Relaxed structures: Ni3ISn2N

A uniaxial stress strained Ni3ISn2N along [1-100]. Positive strain is tensile. Indices refer to the conventional cell of the ordered crystal (R3m). The atoms and the rest of the lattice relaxed, so that the only stress is the imposed one.

Ni3ISn2N (R3m), -0.5% uniaxial strain along [1-100], relaxed in PBEsol (VASP):
{"group": "Cm", "cell": {"a": 8.882, "b": 5.799, "c": 5.291, "beta": 119.15}, "sites": [["I", "2a", 0.2202, 0.5, 0.2777], ["N", "2a", 0.2756, 0, 0.7256], ["Ni", "2a", 0.0398, 0, 0.5297], ["Ni", "4b", 0.2556, 0.2141, 0.9616], ["Sn", "2a", 0.4575, 0, 0.5411], ["Sn", "2a", 0.4959, 0.5, 0.0027]]}

Ni3ISn2N (R3m), -1% uniaxial strain along [1-100], relaxed in PBEsol (VASP):
{"group": "Cm", "cell": {"a": 8.88, "b": 5.816, "c": 5.282, "beta": 119.41}, "sites": [["I", "2a", 0.2193, 0.5, 0.2765], ["N", "2a", 0.2761, 0, 0.7263], ["Ni", "2a", 0.0395, 0, 0.5291], ["Ni", "4b", 0.2564, 0.2134, 0.9632], ["Sn", "2a", 0.457, 0, 0.5403], ["Sn", "2a", 0.4953, 0.5, 0.0015]]}

Ni3ISn2N (R3m), -1.5% uniaxial strain along [1-100], relaxed in PBEsol (VASP):
{"group": "Cm", "cell": {"a": 8.878, "b": 5.83, "c": 5.275, "beta": 119.69}, "sites": [["I", "2a", 0.2184, 0.5, 0.2753], ["N", "2a", 0.2765, 0, 0.7271], ["Ni", "2a", 0.0393, 0, 0.5282], ["Ni", "4b", 0.257, 0.2129, 0.9645], ["Sn", "2a", 0.4567, 0, 0.5398], ["Sn", "2a", 0.495, 0.5, 0.0006]]}

Ni3ISn2N (R3m), -1.5% uniaxial strain along [1-100], other dimensions held, relaxed in PBEsol (VASP):
{"group": "Cm", "cell": {"a": 8.865, "b": 5.782, "c": 5.269, "beta": 119.61}, "sites": [["I", "2a", 0.2182, 0.5, 0.2777], ["N", "2a", 0.2765, 0, 0.7258], ["Ni", "2a", 0.0389, 0, 0.5278], ["Ni", "4b", 0.2565, 0.2144, 0.9635], ["Sn", "2a", 0.4575, 0, 0.5403], ["Sn", "2a", 0.4958, 0.5, 0.0014]]}
